Monoclinic VTa2NbO8 from first principles

The starting structure is that of NbO2 (P4_2/mnm), with 1/2 of the Nb replaced by Ta and 1/4 of the Nb replaced by V in one ordered arrangement.

Method
We optimised the atoms and lattice with plane-wave PBEsol in Quantum ESPRESSO, keeping the symmetry. We then ran LDA (VASP) on the result. For comparison we relaxed it with the machine-learned potential SevenNet-l3i5.

Computing times, on virtual CPUs of a shared server
Method | k-points | One run
PBEsol (Quantum ESPRESSO) | 7×11×3 | 2.7 min on 16 CPUs
LDA (VASP) | 7×11×3 | not given
SevenNet-l3i5 | n/a | under 1 s on 1 CPU
One run is the wall time to compute the 12-atom cell from scratch, at fixed geometry with those k-points, plus any analysis of its bands, orbitals and charges, which differs between methods.

The density of states is a broadened average over interpolated bands, and can be 20% or more from the value at the Fermi level itself. PBEsol often misses the gap of magnetic compounds like this one. The spins were started parallel, and another order may lie lower.

Structure
The crystal is monoclinic (Pm). Its primitive cell in POSCAR format:
VTa2NbO8
1.0
-0.0273 4.7896 0
0 0 -2.9512
-9.6075 0.0008 0
O V Nb Ta
8 1 1 2
Direct
0.7132 0 0.3555
0.7867 0.5 0.0996
0.2887 0 0.1459
0.201 0.5 0.4025
0.7019 0 0.8509
0.802 0.5 0.6006
0.2972 0 0.6479
0.2045 0.5 0.8947
0.9997 0 0.4981
0.4904 0.5 0.2646
0.0031 0 0.0022
0.5116 0.5 0.7374

Properties
Property | Method and value
Formation energy (eV/atom) | PBEsol gives −2.652
Spin moment per atom (μB) | PBEsol gives 0.22, LDA gives 0.00
Volume per atom (Å³) | PBEsol gives 11.32, SevenNet-l3i5 gives 12.20
Bulk modulus (GPa) | SevenNet-l3i5 gives 161
Density of states within 0.4 eV of E_F (states/eV per atom) | PBEsol gives 0.44, LDA gives 0.64

It has no band gap in PBEsol, and the states at the Fermi level are mainly V d and Ta d.

Stability
At 0 K, SevenNet-l3i5 finds it unstable, with imaginary vibration in a supercell of 48 atoms (down to 117i cm⁻¹).